Relaxed structures: CoNi2Al2

Films of CoNi2Al2 with (010) faces were cut to different thicknesses. Each has the bulk's composition, and bare surfaces. Indices refer to the conventional cell of the ordered crystal (Imm2). The in-plane lattice was held at the bulk's, and all atoms relaxed.

The (010) surface of CoNi2Al2 (Imm2), 3.5 Å film, relaxed in PBE (VASP):
10
Lattice="12.7763 0 0 0 2.6793 0 0 0 14.7604" pbc="T T F"
Al 1.4 1.34 6.442
Al 6.266 1.34 6.389
Ni 8.672 1.34 6.501
Co 11.772 1.34 6.619
Ni 3.83 1.34 6.932
Ni 10.219 0 7.828
Co 5.384 0 8.141
Ni 2.284 0 8.259
Al 7.788 0 8.318
Al 12.654 0 8.371

The (010) surface of CoNi2Al2 (Imm2), 5.3 Å film, relaxed in PBE (VASP):
15
Lattice="12.7763 0 0 0 2.6793 0 0 0 16.5209" pbc="T T F"
Al 1.362 1.34 6.365
Al 6.277 1.34 6.387
Ni 8.828 1.34 6.587
Co 11.616 1.34 6.618
Ni 3.835 1.34 6.774
Ni 2.393 0 8.26
Co 5.279 0 8.26
Al 7.786 0 8.26
Ni 10.242 0 8.26
Al 12.675 0 8.26
Ni 3.835 1.34 9.747
Ni 8.828 1.34 9.933
Co 11.616 1.34 9.903
Al 6.277 1.34 10.134
Al 1.362 1.34 10.156

The (010) surface of CoNi2Al2 (Imm2), 7.0 Å film, relaxed in PBE (VASP):
20
Lattice="12.7763 0 0 0 2.6793 0 0 0 18.2813" pbc="T T F"
Al 1.365 1.34 6.411
Al 6.264 1.34 6.398
Ni 8.804 1.34 6.559
Co 11.655 1.34 6.627
Ni 3.811 1.34 6.662
Co 5.182 0 8.202
Al 7.807 0 8.245
Ni 10.241 0 8.195
Ni 2.5 0 8.281
Al 12.641 0 8.307
Al 1.419 1.34 10.036
Al 6.252 1.34 9.975
Ni 8.889 1.34 10.001
Ni 3.853 1.34 10.086
Co 11.57 1.34 10.08
Ni 10.199 0 11.619
Ni 2.416 0 11.722
Co 5.267 0 11.655
Al 7.753 0 11.87
Al 12.652 0 11.884
